Crystal record: Ti6CP5 (P2/m)

Ti6CP5 was modelled from Nb6CN5 (P2/m; itself made from NbN by substitution) by replacing N by P, then replacing Nb by Ti.

Method
The geometry is from PBEsol (VASP, 520 eV cutoff) under symmetry constraints. Values from the machine-learned potential SevenNet-l3i5 follow a separate relaxation.

Computing times, on virtual CPUs of a shared server
Method | k-points | One run
PBEsol (VASP) | 5×9×4 | 4.1 min on 2 CPUs
SCAN (VASP) | 5×9×4 | 2.2 min on 8 CPUs
SevenNet-l3i5 | n/a | under 1 s on 1 CPU
One run is the wall time to compute the 12-atom cell from scratch, at fixed geometry with those k-points, plus any analysis of its bands, orbitals and charges, which differs between methods.

The density of states is a broadened average over interpolated bands, and can be 20% or more from the value at the Fermi level itself. The formation energy's elemental references include diamond-cubic C and orthorhombic P. A review of the runs doubts the density of states, as the average over energy may be far from the value at the Fermi level itself, and can even change the other way.

Structure
{"space_group": "P2/m (No. 10)", "abc_angstrom": [5.992, 3.384, 8.373], "angles": [90, 90.54, 90], "sites": [["C", "1f", 0, 0.5, 0.5], ["P", "2m", 0.8327, 0, 0.1671], ["P", "1g", 0.5, 0, 0.5], ["P", "2n", 0.3376, 0.5, 0.1809], ["Ti", "1d", 0.5, 0, 0], ["Ti", "2m", 0.1395, 0, 0.3567], ["Ti", "1b", 0, 0.5, 0], ["Ti", "2n", 0.2928, 0.5, 0.6482]]}

Stability
At 0 K, SevenNet-l3i5 finds no imaginary vibration in a supercell of 24 atoms.

Properties
Formation energy (eV/atom): PBEsol gives −1.088, SevenNet-l3i5 gives −1.130
Volume per atom (Å³): PBEsol gives 14.15, SevenNet-l3i5 gives 14.55
Bulk modulus (GPa): SevenNet-l3i5 gives 143
Density of states within 0.4 eV of E_F (states/eV per atom): PBEsol gives 0.56

It has no band gap in PBEsol, and the states at the Fermi level are mainly Ti d.